Relaxed structures: Hf4Cr3C2N5

The amount of S in Hf4Cr3C2N5 was varied, by putting it in place of one N atom (site 1 of 5) in cells of 42 and 14 atoms. In each cell the atoms and the lattice relaxed.

S substituting for N (site 1 of 5) in Hf4Cr3C2N5 (R3m), 6.67% S, spin-polarized, relaxed in r2SCAN:
42
Lattice="0.006 -5.5007 0.0074 -4.7728 2.7556 -0.0149 1.5506 -0.8953 -17.6971" pbc="T T T"
Cr -0.016 -3.485 -17.616
Cr -1.757 -0.988 -17.623
Cr -3.052 1.762 -17.622
N -3.202 -1.825 -16.495
N -0.014 -1.815 -16.488
N -1.603 0.925 -16.496
Hf -0.022 0.013 -15.183
Hf -1.609 -2.736 -15.134
Hf -3.202 0.016 -15.142
C -0.025 -3.652 -13.834
C -1.617 -0.898 -13.842
C -3.209 1.852 -13.85
Hf -3.208 -1.818 -12.476
Hf -0.023 -1.813 -12.469
Hf -1.611 0.93 -12.472
N -1.632 -2.718 -11.223
N -3.228 0.027 -11.231
N -0.038 0.022 -11.247
Cr -0.144 -3.55 -9.98
Cr -1.764 -0.846 -9.988
Cr -3.325 1.92 -10.004
C -3.218 -1.798 -8.851
C -0.046 -1.814 -8.844
C -1.641 0.948 -8.844
Cr -1.686 -2.685 -7.785
Cr -3.284 0.057 -7.792
Cr -0.115 0.066 -7.782
N 0.047 -3.687 -6.419
N -1.55 -0.942 -6.426
N -3.154 1.821 -6.43
Hf -3.143 -1.851 -5.277
Hf 0.038 -1.853 -5.27
Hf -1.557 0.899 -5.221
N -1.553 -2.801 -3.922
N -3.117 0.001 -3.929
N 0.005 -0.003 -3.925
Hf 0.161 -3.611 -2.612
Hf -1.559 -1.079 -2.62
Hf -3.281 1.895 -2.625
N -3.152 -1.845 -1.164
N 0.028 -1.849 -1.157
S -1.564 0.903 -1.086

S substituting for N (site 1 of 5) in Hf4Cr3C2N5 (R3m), 6.67% S, spin-polarized, relaxed in PBEsol:
42
Lattice="0.0006 -5.462 0.0004 -4.7311 2.7315 -0.0007 1.5751 -0.9094 -17.1221" pbc="T T T"
Cr -0.002 -3.461 -17.052
Cr -1.734 -0.998 -17.052
Cr -3.001 1.732 -17.051
N -3.171 -1.828 -15.971
N -0.002 -1.802 -15.971
N -1.564 0.903 -15.971
Hf -1.579 -2.73 -14.663
Hf -3.156 0.001 -14.663
Hf -0.002 0.001 -14.7
C -0.002 -3.639 -13.336
C -1.58 -0.91 -13.337
C -3.155 1.822 -13.337
Hf -3.157 -1.82 -11.99
Hf -0.002 -1.818 -11.989
Hf -1.578 0.911 -11.989
N -1.579 -2.729 -10.733
N -3.156 0.002 -10.733
N -0.002 0.001 -10.733
Cr -0.001 -3.638 -9.618
Cr -1.58 -0.911 -9.618
Cr -3.157 1.823 -9.62
C -3.155 -1.819 -8.543
C -0.002 -1.82 -8.543
C -1.579 0.912 -8.547
Cr -1.579 -2.731 -7.624
Cr -3.155 0.003 -7.624
Cr -0.005 0.003 -7.62
N 0.002 -3.642 -6.32
N -1.576 -0.911 -6.32
N -3.153 1.82 -6.32
Hf -3.152 -1.821 -5.167
Hf 0.002 -1.822 -5.166
Hf -1.576 0.91 -5.139
N -1.575 -2.754 -3.82
N -3.133 0.011 -3.82
N -0.018 0.011 -3.82
Hf 0.094 -3.589 -2.508
Hf -1.575 -1.017 -2.508
Hf -3.245 1.874 -2.508
N -3.154 -1.82 -1.123
N 0 -1.821 -1.123
S -1.576 0.91 -0.966

S substituting for N (site 1 of 5) in Hf4Cr3C2N5 (R3m), 20% S, spin-polarized, relaxed in r2SCAN:
14
Lattice="-3.1793 0 0 1.5896 -2.7533 0 1.5896 0.9178 18.3931" pbc="T T T"
Cr 0 0 0.514
N -1.59 -0.918 1.48
Hf 0 -1.836 2.85
C 0 0 4.171
Hf -1.59 -0.918 5.538
N 0 -1.836 6.771
Cr 0 0 8.012
C -1.59 -0.918 9.147
Cr 0 -1.836 10.212
N 0 0 11.545
Hf 1.59 -0.918 12.736
N 0 -1.836 14.018
Hf 0 0 15.345
S 1.59 -0.918 17.216

S substituting for N (site 1 of 5) in Hf4Cr3C2N5 (R3m), 20% S, spin-polarized, relaxed in PBEsol:
14
Lattice="-3.1485 0 0 1.5742 -2.7267 0 1.5742 0.9089 17.9368" pbc="T T T"
Cr 0 0 0.587
N -1.574 -0.909 1.439
Hf 0 -1.818 2.788
C 0 0 4.138
Hf -1.574 -0.909 5.478
N 0 -1.818 6.732
Cr 0 0 7.851
C -1.574 -0.909 8.924
Cr 0 -1.818 9.841
N 0 0 11.139
Hf 1.574 -0.909 12.336
N 0 -1.818 13.629
Hf 0 0 14.939
S 1.574 -0.909 16.767
